Relaxed structures: Ti2RhNiAg2Al2

The Al and Ti atoms of Ti2RhNiAg2Al2 were arranged in different patterns on the sites that they share. All patterns used one cell of 16 atoms with 8 of these sites, and the atoms and the lattice relaxed.

Ti2RhNiAg2Al2 (P-4m2), relaxed in r2SCAN (our DFT code):
{"group": "P-4m2", "cell": {"a": 4.376, "c": 6.195}, "sites": [["Ag", "1b", 0.5, 0.5, 0], ["Ag", "1d", 0, 0, 0.5], ["Al", "2g", 0, 0.5, 0.2459], ["Ni", "1a", 0, 0, 0], ["Rh", "1c", 0.5, 0.5, 0.5], ["Ti", "2g", 0, 0.5, 0.7546]]}

Ti2RhNiAg2Al2 (P-4m2), relaxed in PBEsol (our DFT code):
{"group": "P-4m2", "cell": {"a": 4.353, "c": 6.17}, "sites": [["Ag", "1b", 0.5, 0.5, 0], ["Ag", "1d", 0, 0, 0.5], ["Al", "2g", 0, 0.5, 0.2459], ["Ni", "1a", 0, 0, 0], ["Rh", "1c", 0.5, 0.5, 0.5], ["Ti", "2g", 0, 0.5, 0.7546]]}

Ti2RhNiAg2Al2 (P-4m2), relaxed in vdW-DF3-opt2 (Quantum ESPRESSO):
{"group": "P-4m2", "cell": {"a": 4.375, "c": 6.204}, "sites": [["Ag", "1b", 0.5, 0.5, 0], ["Ag", "1d", 0, 0, 0.5], ["Al", "2g", 0, 0.5, 0.2459], ["Ni", "1a", 0, 0, 0], ["Rh", "1c", 0.5, 0.5, 0.5], ["Ti", "2g", 0, 0.5, 0.7547]]}

Ti2RhNiAg2Al2 (Fmm2), relaxed in PBEsol (our DFT code):
{"group": "Fmm2", "cell": {"a": 8.609, "b": 8.648, "c": 12.741}, "sites": [["Ag", "8c", 0, 0.2421, 0.2561], ["Ag", "8d", 0.2238, 0, 0.9908], ["Al", "4a", 0, 0, 0.1345], ["Al", "4a", 0, 0, 0.8555], ["Al", "8b", 0.25, 0.25, 0.3732], ["Ni", "8d", 0.2467, 0, 0.7428], ["Rh", "8c", 0, 0.2344, 0.5125], ["Ti", "4a", 0, 0, 0.3828], ["Ti", "4a", 0, 0, 0.6225], ["Ti", "8b", 0.25, 0.25, 0.1271]]}

Ti2RhNiAg2Al2 (F222), relaxed in PBEsol (our DFT code):
{"group": "F222", "cell": {"a": 8.577, "b": 8.78, "c": 12.642}, "sites": [["Ag", "8e", 0.2195, 0, 0.5], ["Ag", "8j", 0.0219, 0.25, 0.25], ["Al", "8g", 0, 0, 0.3582], ["Al", "8h", 0.25, 0.25, 0.1157], ["Ni", "8i", 0.25, 0.0236, 0.75], ["Rh", "8f", 0, 0.2322, 0], ["Ti", "8g", 0, 0, 0.1193], ["Ti", "8h", 0.25, 0.25, 0.6301]]}

Ti2RhNiAg2Al2 (F222), relaxed in vdW-DF3-opt2 (Quantum ESPRESSO):
{"group": "F222", "cell": {"a": 8.56, "b": 8.895, "c": 12.77}, "sites": [["Ag", "8e", 0.2161, 0, 0.5], ["Ag", "8j", 0.0264, 0.25, 0.25], ["Al", "8g", 0, 0, 0.3554], ["Al", "8h", 0.25, 0.25, 0.1125], ["Ni", "8i", 0.25, 0.0284, 0.75], ["Rh", "8f", 0, 0.2283, 0], ["Ti", "8g", 0, 0, 0.1192], ["Ti", "8h", 0.25, 0.25, 0.6305]]}

Ti2RhNiAg2Al2 (P4mm), relaxed in r2SCAN (our DFT code):
{"group": "P4mm", "cell": {"a": 4.415, "c": 6.191}, "sites": [["Ag", "1a", 0, 0, 0.9719], ["Ag", "1b", 0.5, 0.5, 0.5274], ["Al", "2c", 0, 0.5, 0.7555], ["Ni", "1b", 0.5, 0.5, 0.0314], ["Rh", "1a", 0, 0, 0.4651], ["Ti", "2c", 0, 0.5, 0.2466]]}

Ti2RhNiAg2Al2 (P4mm), relaxed in PBEsol (our DFT code):
{"group": "P4mm", "cell": {"a": 4.409, "c": 6.112}, "sites": [["Ag", "1a", 0, 0, 0.5245], ["Ag", "1b", 0.5, 0.5, 0.9732], ["Al", "2c", 0, 0.5, 0.7548], ["Ni", "1a", 0, 0, 0.0323], ["Rh", "1b", 0.5, 0.5, 0.4668], ["Ti", "2c", 0, 0.5, 0.2468]]}
